Relaxed structures: Mg2TiO4

Biaxial strain was applied to Mg2TiO4 in the (010) plane. Positive strain is tensile. Indices refer to the conventional cell of the ordered crystal (Imma). On the cubic axes of the simpler crystal in which Mg and Ti aren't told apart, (010) is of the type {110}. The atoms and the rest of the lattice relaxed, so that the only stress is the imposed one.

Mg2TiO4 (Imma), -3% biaxial strain in the (010) plane, relaxed in PBEsol (VASP):
{"group": "Imma", "cell": {"a": 5.752, "b": 6.08, "c": 8.219}, "sites": [["Mg", "4c", 0.25, 0.25, 0.25], ["Mg", "4e", 0, 0.25, 0.8609], ["O", "8h", 0, 0.0166, 0.269], ["O", "8i", 0.2248, 0.25, 0.4995], ["Ti", "4b", 0, 0, 0.5]]}

Mg2TiO4 (Imma), -1.5% biaxial strain in the (010) plane, relaxed in PBEsol (VASP):
{"group": "Imma", "cell": {"a": 5.841, "b": 6.016, "c": 8.346}, "sites": [["Mg", "4c", 0.25, 0.25, 0.25], ["Mg", "4e", 0, 0.25, 0.8629], ["O", "8h", 0, 0.0154, 0.2711], ["O", "8i", 0.2248, 0.25, 0.4985], ["Ti", "4b", 0, 0, 0.5]]}

Mg2TiO4 (Imma), +1.5% biaxial strain in the (010) plane, relaxed in PBEsol (VASP):
{"group": "Imma", "cell": {"a": 5.911, "b": 6.019, "c": 8.6}, "sites": [["Mg", "4a", 0, 0, 0], ["Mg", "4e", 0, 0.25, 0.6144], ["O", "8h", 0, 0.0259, 0.2477], ["O", "8i", 0.236, 0.25, 0.0251], ["Ti", "4c", 0.25, 0.25, 0.25]]}

Mg2TiO4 (Imma), +3% biaxial strain in the (010) plane, relaxed in PBEsol (VASP):
{"group": "Imma", "cell": {"a": 5.869, "b": 6.108, "c": 8.727}, "sites": [["Mg", "4b", 0, 0, 0.5], ["Mg", "4e", 0, 0.25, 0.8859], ["O", "8h", 0, 0.0267, 0.2523], ["O", "8i", 0.2363, 0.25, 0.4732], ["Ti", "4c", 0.25, 0.25, 0.25]]}

Mg2TiO4 (Imma), +3% biaxial strain in the (010) plane, other dimensions held, relaxed in PBEsol (VASP):
{"group": "Imma", "cell": {"a": 5.959, "b": 6.108, "c": 8.727}, "sites": [["Mg", "4b", 0, 0, 0.5], ["Mg", "4e", 0, 0.25, 0.8873], ["O", "8h", 0, 0.0279, 0.2516], ["O", "8i", 0.2356, 0.25, 0.4733], ["Ti", "4c", 0.25, 0.25, 0.25]]}
